ZrInC2 (P2/m)

ZrInC2 was built from ZrInN2 (P2/m; itself made from ZrN by substitution) by replacing N by C.

Structure relaxed by PBEsol in the program VASP. Relaxed separately: the machine-learned potential PET-OMat-S.

Computing times, on virtual CPUs of a shared server
Method | k-points | One run
PBEsol (VASP) | 6×10×4 | 2.8 min on 4 CPUs
PET-OMat-S | n/a | under 1 s on 1 CPU
One run is the wall time to compute the 12-atom cell from scratch, at fixed geometry with those k-points, plus any analysis of its bands, orbitals and charges, which differs between methods.

The density of states is a broadened average over interpolated bands, and can be 20% or more from the value at the Fermi level itself. The formation energy's elemental references include diamond-cubic C.

Formation energy (eV/atom): PBEsol gives 0.412, PET-OMat-S gives 0.409
Volume per atom (Å³): PBEsol gives 13.23, PET-OMat-S gives 13.63
Bulk modulus (GPa): PET-OMat-S gives 157
Density of states within 0.4 eV of E_F (states/eV per atom): PBEsol gives 0.46

It has no band gap in PBEsol, and the states at the Fermi level are mainly C p.

At 0 K, PET-OMat-S finds no imaginary vibration in a supercell of 24 atoms. In PBEsol it is unstable against its elements.

The crystal is monoclinic, P2/m (No. 10), with a = 5.662 Å, b = 3.395 Å, c = 8.260 Å, β = 91.6°. Its sites are C 1a (0, 0, 0), 1e (1/2, 1/2, 0), 2m (0.351, 0, 0.338), 2n (0.183, 1/2, 0.672); Zr 2m (0.674, 0, 0.167), 1h (1/2, 1/2, 1/2); In 2n (0.173, 1/2, 0.170), 1c (0, 0, 1/2).